Computed properties of Ga4Te3S (P3m1)

The starting structure is that of GaTe (P6_3/mmc), with 1/4 of the Te replaced by S in one ordered arrangement.

Structure relaxed by PBE+D3(BJ) in the program GPAW. Relaxed separately: the machine-learned potential PET-OMat-S+D3(BJ).

Computing times, on virtual CPUs of a shared server
Method | k-points | One run
PBE+D3(BJ) (GPAW) | 7×7×2 | 45 s on 2 CPUs
PET-OMat-S+D3(BJ) | n/a | under 1 s on 1 CPU
One run is the wall time to compute the 8-atom cell from scratch, at fixed geometry with those k-points, plus any analysis of its bands, orbitals and charges, which differs between methods.

The formation energy's elemental references include the S8 molecule.

data_Ga4Te3S
_symmetry_space_group_name_H-M 'P3m1'
_symmetry_Int_Tables_number 156
_cell_length_a 3.975
_cell_length_b 3.975
_cell_length_c 16.26
_cell_angle_alpha 90
_cell_angle_beta 90
_cell_angle_gamma 120
loop_
_atom_site_label
_atom_site_fract_x
_atom_site_fract_y
_atom_site_fract_z
S1 0.3333 0.6667 0.8927
Ga1 0 0 0.8372
Ga2 0.3333 0.6667 0.3197
Ga3 0.3333 0.6667 0.1696
Ga4 0 0 0.6861
Te1 0 0 0.0883
Te2 0.3333 0.6667 0.6047
Te3 0 0 0.4017

Formation energy (eV/atom): PBE+D3(BJ) gives −0.373, PET-OMat-S+D3(BJ) gives −0.365
Bulk modulus (GPa): PET-OMat-S+D3(BJ) gives 25

At 0 K, PET-OMat-S+D3(BJ) finds no imaginary vibration in a supercell of 32 atoms.